Relaxed structures: SrZnBiF

In SrZnBiF, one Bi atom in 8 was replaced by Si, S or Se. All runs used one cell of 32 atoms, in which the atoms and the lattice relaxed.

SrZnBiF (P4/nmm), relaxed in SOGGA (VASP):
{"group": "P4/nmm", "origin": 2, "cell": {"a": 4.336, "c": 9.334}, "sites": [["Bi", "2c", 0.25, 0.25, 0.8134], ["F", "2b", 0.25, 0.75, 0.5], ["Sr", "2c", 0.25, 0.25, 0.3637], ["Zn", "2a", 0.25, 0.75, 0]]}

SrZnBiF (P4/nmm), relaxed in r2SCAN+D3(BJ)-ATM+SOC (our DFT code):
{"group": "P4/nmm", "origin": 2, "cell": {"a": 4.359, "c": 9.426}, "sites": [["Bi", "2c", 0.25, 0.25, 0.8144], ["F", "2b", 0.25, 0.75, 0.5], ["Sr", "2c", 0.25, 0.25, 0.3652], ["Zn", "2a", 0.25, 0.75, 0]]}

SrZnBiF (P4/nmm), relaxed in vdW-DF-cx (SIESTA):
{"group": "P4/nmm", "origin": 2, "cell": {"a": 4.374, "c": 9.346}, "sites": [["Bi", "2c", 0.25, 0.25, 0.8098], ["F", "2b", 0.25, 0.75, 0.5], ["Sr", "2c", 0.25, 0.25, 0.3634], ["Zn", "2a", 0.25, 0.75, 0]]}

Si substituting for Bi in SrZnBiF (P4/nmm), 1 in 8, relaxed in r2SCAN (our DFT code):
{"group": "I4mm", "cell": {"a": 8.623, "c": 19.236}, "sites": [["Bi", "2a", 0, 0, 0.9127], ["Bi", "4b", 0, 0.5, 0.4103], ["Bi", "8c", 0.2414, 0.2414, 0.5898], ["F", "8d", 0, 0.2477, 0.2484], ["F", "8d", 0, 0.2529, 0.7541], ["Si", "2a", 0, 0, 0.4075], ["Sr", "2a", 0, 0, 0.1793], ["Sr", "2a", 0, 0, 0.692], ["Sr", "4b", 0, 0.5, 0.1839], ["Sr", "8c", 0.2431, 0.2431, 0.3202], ["Zn", "8d", 0, 0.2247, 0.4885], ["Zn", "8d", 0, 0.2536, 0.004]]}

Si substituting for Bi in SrZnBiF (P4/nmm), 1 in 8, relaxed in PBEsol (our DFT code):
{"group": "I4mm", "cell": {"a": 8.565, "c": 18.984}, "sites": [["Bi", "2a", 0, 0, 0.9119], ["Bi", "4b", 0, 0.5, 0.4093], ["Bi", "8c", 0.2403, 0.2403, 0.5903], ["F", "8d", 0, 0.2473, 0.248], ["F", "8d", 0, 0.2537, 0.7549], ["Si", "2a", 0, 0, 0.4055], ["Sr", "2a", 0, 0, 0.178], ["Sr", "2a", 0, 0, 0.6939], ["Sr", "4b", 0, 0.5, 0.1839], ["Sr", "8c", 0.2419, 0.2419, 0.3211], ["Zn", "8d", 0, 0.2252, 0.4877], ["Zn", "8d", 0, 0.2538, 0.0041]]}

Si substituting for Bi in SrZnBiF (P4/nmm), 1 in 8, relaxed in SOGGA (VASP):
{"group": "I4mm", "cell": {"a": 8.545, "c": 18.871}, "sites": [["Bi", "2a", 0, 0, 0.9118], ["Bi", "4b", 0, 0.5, 0.409], ["Bi", "8c", 0.2394, 0.2394, 0.5906], ["F", "8d", 0, 0.2471, 0.2475], ["F", "8d", 0, 0.2541, 0.7553], ["Si", "2a", 0, 0, 0.405], ["Sr", "2a", 0, 0, 0.1763], ["Sr", "2a", 0, 0, 0.6941], ["Sr", "4b", 0, 0.5, 0.1832], ["Sr", "8c", 0.2412, 0.2412, 0.3219], ["Zn", "8d", 0, 0.2254, 0.4876], ["Zn", "8d", 0, 0.2539, 0.0043]]}

Si substituting for Bi in SrZnBiF (P4/nmm), 1 in 8, relaxed in r2SCAN+D3(BJ)-ATM+SOC (our DFT code):
{"group": "I4mm", "cell": {"a": 8.598, "c": 19.005}, "sites": [["Bi", "2a", 0, 0, 0.9119], ["Bi", "4b", 0, 0.5, 0.4094], ["Bi", "8c", 0.2415, 0.2415, 0.5908], ["F", "8d", 0, 0.2478, 0.2481], ["F", "8d", 0, 0.2531, 0.7544], ["Si", "2a", 0, 0, 0.4065], ["Sr", "2a", 0, 0, 0.1785], ["Sr", "2a", 0, 0, 0.6919], ["Sr", "4b", 0, 0.5, 0.1834], ["Sr", "8c", 0.2425, 0.2425, 0.3208], ["Zn", "8d", 0, 0.2246, 0.4882], ["Zn", "8d", 0, 0.254, 0.0042]]}

Si substituting for Bi in SrZnBiF (P4/nmm), 1 in 8, relaxed in vdW-DF-cx (SIESTA):
{"group": "I4mm", "cell": {"a": 8.617, "c": 18.927}, "sites": [["Bi", "2a", 0, 0, 0.9102], ["Bi", "4b", 0, 0.5, 0.4073], ["Bi", "8c", 0.2399, 0.2399, 0.5923], ["F", "8d", 0, 0.2471, 0.248], ["F", "8d", 0, 0.254, 0.7553], ["Si", "2a", 0, 0, 0.4026], ["Sr", "2a", 0, 0, 0.1767], ["Sr", "2a", 0, 0, 0.6936], ["Sr", "4b", 0, 0.5, 0.1831], ["Sr", "8c", 0.2422, 0.2422, 0.3219], ["Zn", "8d", 0, 0.2238, 0.4872], ["Zn", "8d", 0, 0.2545, 0.0045]]}

S substituting for Bi in SrZnBiF (P4/nmm), 1 in 8, relaxed in r2SCAN (our DFT code):
{"group": "I4mm", "cell": {"a": 8.776, "c": 18.559}, "sites": [["Bi", "2a", 0, 0, 0.9066], ["Bi", "4b", 0, 0.5, 0.4061], ["Bi", "8c", 0.2444, 0.2444, 0.5901], ["F", "8d", 0, 0.2424, 0.2506], ["F", "8d", 0, 0.2524, 0.7518], ["S", "2a", 0, 0, 0.4191], ["Sr", "2a", 0, 0, 0.1766], ["Sr", "2a", 0, 0, 0.6881], ["Sr", "4b", 0, 0.5, 0.1839], ["Sr", "8c", 0.2466, 0.2466, 0.3195], ["Zn", "8d", 0, 0.2441, 0.495], ["Zn", "8d", 0, 0.2497, 0.0004]]}

S substituting for Bi in SrZnBiF (P4/nmm), 1 in 8, relaxed in PBEsol (our DFT code):
{"group": "I4mm", "cell": {"a": 8.703, "c": 18.344}, "sites": [["Bi", "2a", 0, 0, 0.9058], ["Bi", "4b", 0, 0.5, 0.4053], ["Bi", "8c", 0.2434, 0.2434, 0.5912], ["F", "8d", 0, 0.2423, 0.2502], ["F", "8d", 0, 0.2527, 0.7524], ["S", "2a", 0, 0, 0.4171], ["Sr", "2a", 0, 0, 0.1751], ["Sr", "2a", 0, 0, 0.6891], ["Sr", "4b", 0, 0.5, 0.1836], ["Sr", "8c", 0.2458, 0.2458, 0.3201], ["Zn", "8d", 0, 0.2426, 0.4941], ["Zn", "8d", 0, 0.2498, 0.0008]]}

S substituting for Bi in SrZnBiF (P4/nmm), 1 in 8, relaxed in SOGGA (VASP):
{"group": "I4mm", "cell": {"a": 8.687, "c": 18.199}, "sites": [["Bi", "2a", 0, 0, 0.9056], ["Bi", "4b", 0, 0.5, 0.4049], ["Bi", "8c", 0.2428, 0.2428, 0.5916], ["F", "8d", 0, 0.2422, 0.2497], ["F", "8d", 0, 0.2529, 0.7529], ["S", "2a", 0, 0, 0.4162], ["Sr", "2a", 0, 0, 0.1733], ["Sr", "2a", 0, 0, 0.6889], ["Sr", "4b", 0, 0.5, 0.1828], ["Sr", "8c", 0.2453, 0.2453, 0.3212], ["Zn", "8d", 0, 0.242, 0.4938], ["Zn", "8d", 0, 0.2501, 0.001]]}

S substituting for Bi in SrZnBiF (P4/nmm), 1 in 8, relaxed in r2SCAN+D3(BJ)-ATM+SOC (our DFT code):
{"group": "I4mm", "cell": {"a": 8.742, "c": 18.358}, "sites": [["Bi", "2a", 0, 0, 0.9058], ["Bi", "4b", 0, 0.5, 0.4057], ["Bi", "8c", 0.2439, 0.2439, 0.5911], ["F", "8d", 0, 0.2423, 0.2501], ["F", "8d", 0, 0.2528, 0.7524], ["S", "2a", 0, 0, 0.4159], ["Sr", "2a", 0, 0, 0.1755], ["Sr", "2a", 0, 0, 0.6885], ["Sr", "4b", 0, 0.5, 0.1835], ["Sr", "8c", 0.2458, 0.2458, 0.3203], ["Zn", "8d", 0, 0.2427, 0.4945], ["Zn", "8d", 0, 0.2496, 0.0007]]}

S substituting for Bi in SrZnBiF (P4/nmm), 1 in 8, relaxed in HSE06 (our DFT code):
{"group": "I4mm", "cell": {"a": 8.793, "c": 18.791}, "sites": [["Bi", "2a", 0, 0, 0.9072], ["Bi", "4b", 0, 0.5, 0.4064], ["Bi", "8c", 0.2453, 0.2453, 0.5898], ["F", "8d", 0, 0.2429, 0.2513], ["F", "8d", 0, 0.2519, 0.751], ["S", "2a", 0, 0, 0.4222], ["Sr", "2a", 0, 0, 0.1778], ["Sr", "2a", 0, 0, 0.6865], ["Sr", "4b", 0, 0.5, 0.1836], ["Sr", "8c", 0.248, 0.248, 0.3186], ["Zn", "8d", 0, 0.2453, 0.4956], ["Zn", "8d", 0, 0.2499, 0.0002]]}

S substituting for Bi in SrZnBiF (P4/nmm), 1 in 8, relaxed in vdW-DF-cx (SIESTA):
{"group": "I4mm", "cell": {"a": 8.77, "c": 18.151}, "sites": [["Bi", "2a", 0, 0, 0.9037], ["Bi", "4b", 0, 0.5, 0.4036], ["Bi", "8c", 0.2424, 0.2424, 0.5933], ["F", "8d", 0, 0.2423, 0.2493], ["F", "8d", 0, 0.2535, 0.7534], ["S", "2a", 0, 0, 0.4109], ["Sr", "2a", 0, 0, 0.1736], ["Sr", "2a", 0, 0, 0.6902], ["Sr", "4b", 0, 0.5, 0.1823], ["Sr", "8c", 0.2446, 0.2446, 0.3222], ["Zn", "8d", 0, 0.2409, 0.4932], ["Zn", "8d", 0, 0.2496, 0.0011]]}

Se substituting for Bi in SrZnBiF (P4/nmm), 1 in 8, relaxed in r2SCAN (our DFT code):
{"group": "I4mm", "cell": {"a": 8.81, "c": 18.542}, "sites": [["Bi", "2a", 0, 0, 0.9058], ["Bi", "4b", 0, 0.5, 0.4056], ["Bi", "8c", 0.2464, 0.2464, 0.5905], ["F", "8d", 0, 0.2437, 0.2504], ["F", "8d", 0, 0.2519, 0.7512], ["Se", "2a", 0, 0, 0.4164], ["Sr", "2a", 0, 0, 0.1778], ["Sr", "2a", 0, 0, 0.6868], ["Sr", "4b", 0, 0.5, 0.1842], ["Sr", "8c", 0.2471, 0.2471, 0.3188], ["Zn", "8d", 0, 0.2485, 0.9995], ["Zn", "8d", 0, 0.2523, 0.4981]]}

Se substituting for Bi in SrZnBiF (P4/nmm), 1 in 8, relaxed in PBEsol (our DFT code):
{"group": "I4mm", "cell": {"a": 8.737, "c": 18.33}, "sites": [["Bi", "2a", 0, 0, 0.9049], ["Bi", "4b", 0, 0.5, 0.4047], ["Bi", "8c", 0.2459, 0.2459, 0.5916], ["F", "8d", 0, 0.2435, 0.2502], ["F", "8d", 0, 0.2521, 0.7516], ["Se", "2a", 0, 0, 0.415], ["Sr", "2a", 0, 0, 0.1765], ["Sr", "2a", 0, 0, 0.6872], ["Sr", "4b", 0, 0.5, 0.1838], ["Sr", "8c", 0.2466, 0.2466, 0.3193], ["Zn", "8d", 0, 0.2489, 0.9998], ["Zn", "8d", 0, 0.2507, 0.4974]]}

Se substituting for Bi in SrZnBiF (P4/nmm), 1 in 8, relaxed in SOGGA (VASP):
{"group": "I4mm", "cell": {"a": 8.721, "c": 18.187}, "sites": [["Bi", "2a", 0, 0, 0.9047], ["Bi", "4b", 0, 0.5, 0.4042], ["Bi", "8c", 0.2452, 0.2452, 0.5921], ["F", "8d", 0, 0.2435, 0.2498], ["F", "8d", 0, 0.2522, 0.7519], ["Se", "2a", 0, 0, 0.4143], ["Sr", "2a", 0, 0, 0.175], ["Sr", "2a", 0, 0, 0.6869], ["Sr", "4b", 0, 0.5, 0.183], ["Sr", "8c", 0.2462, 0.2462, 0.3204], ["Zn", "8d", 0, 0.2492, 0.9999], ["Zn", "8d", 0, 0.2502, 0.497]]}

Se substituting for Bi in SrZnBiF (P4/nmm), 1 in 8, relaxed in r2SCAN+D3(BJ)-ATM+SOC (our DFT code):
{"group": "I4mm", "cell": {"a": 8.772, "c": 18.371}, "sites": [["Bi", "2a", 0, 0, 0.905], ["Bi", "4b", 0, 0.5, 0.405], ["Bi", "8c", 0.2461, 0.2461, 0.5915], ["F", "8d", 0, 0.2438, 0.2501], ["F", "8d", 0, 0.2521, 0.7515], ["Se", "2a", 0, 0, 0.4142], ["Sr", "2a", 0, 0, 0.177], ["Sr", "2a", 0, 0, 0.6868], ["Sr", "4b", 0, 0.5, 0.1837], ["Sr", "8c", 0.2467, 0.2467, 0.3195], ["Zn", "8d", 0, 0.2487, 0.9997], ["Zn", "8d", 0, 0.251, 0.4977]]}

Se substituting for Bi in SrZnBiF (P4/nmm), 1 in 8, relaxed in vdW-DF-cx (SIESTA):
{"group": "I4mm", "cell": {"a": 8.804, "c": 18.13}, "sites": [["Bi", "2a", 0, 0, 0.903], ["Bi", "4b", 0, 0.5, 0.4024], ["Bi", "8c", 0.245, 0.245, 0.5939], ["F", "8d", 0, 0.2439, 0.2495], ["F", "8d", 0, 0.2524, 0.7522], ["Se", "2a", 0, 0, 0.4102], ["Sr", "2a", 0, 0, 0.1749], ["Sr", "2a", 0, 0, 0.6873], ["Sr", "4b", 0, 0.5, 0.1824], ["Sr", "8c", 0.2459, 0.2459, 0.3212], ["Zn", "8d", 0, 0.2491, 0.0001], ["Zn", "8d", 0, 0.2509, 0.497]]}
